Monoclinic Ba2Sr2Sn3Si5 from first principles

The starting structure is that of BaSi2 (P-3m1), with 1/2 of the Ba replaced by Sr and 3/8 of the Si replaced by Sn in one ordered arrangement.

How was it computed?
r2SCAN: meta-GGA DFT (VASP), gave the structure
PBE: plane-wave DFT (VASP), relaxed for itself
PBE+SOC: plane-wave DFT (GPAW), at the r2SCAN geometry
MACE-MPA-0: machine-learned potential, relaxed for itself

Computing times, on virtual CPUs of a shared server
Method | k-points | One run
r2SCAN (VASP) | 8×8×3 | not given
r2SCAN (GPAW) | 8×8×3 | 25 min on 8 CPUs
PBE (VASP) | 8×8×3 | not given
PBE+SOC (GPAW) | 8×8×3 | 7.9 min on 8 CPUs
revTPSS (VASP) | 8×8×3 | not given
MACE-MPA-0 | n/a | under 1 s on 1 CPU
One run is the wall time to compute the 12-atom cell from scratch, at fixed geometry with those k-points, plus any analysis of its bands, orbitals and charges, which differs between methods.

The density of states is a broadened average over interpolated bands, and can be 20% or more from the value at the Fermi level itself.

Where are the atoms?
The crystal is monoclinic (Cm). Its primitive cell in extended XYZ format, in Å:
12
Lattice="-2.1315 6.5544 0.002 2.1315 6.5544 0.002 0 -5.0078 -12.2558" pbc="T T T"
Si 0 -0.149 -5.742
Si 0 -0.636 -3.346
Si 0 4.67 -2.762
Si 0 3.95 -0.381
Si 0 4.241 -12.14
Sr 0 -0.443 -9.105
Sr 0 4.116 -5.99
Sn 0 3.733 -9.506
Sn 0 8.519 -9.053
Sn 0 7.968 -6.238
Ba 0 -0.042 -0.159
Ba 0 8.628 -2.963

What is known of its stability?
At 0 K, MACE-MPA-0 finds no imaginary vibration in a supercell of 48 atoms.

What does the calculation predict?
Method | Formation energy (eV/atom) | Volume per atom (Å³) | Bulk modulus (GPa) | Density of states within 0.4 eV of E_F (states/eV per atom)
r2SCAN | −0.430 | 28.53 | n/a | 0.16
PBE | −0.362 | 28.90 | n/a | 0.21
PBE+SOC | n/a | n/a | n/a | 0.21
MACE-MPA-0 | −0.368 | 28.22 | 45 | n/a

It has no band gap in r2SCAN.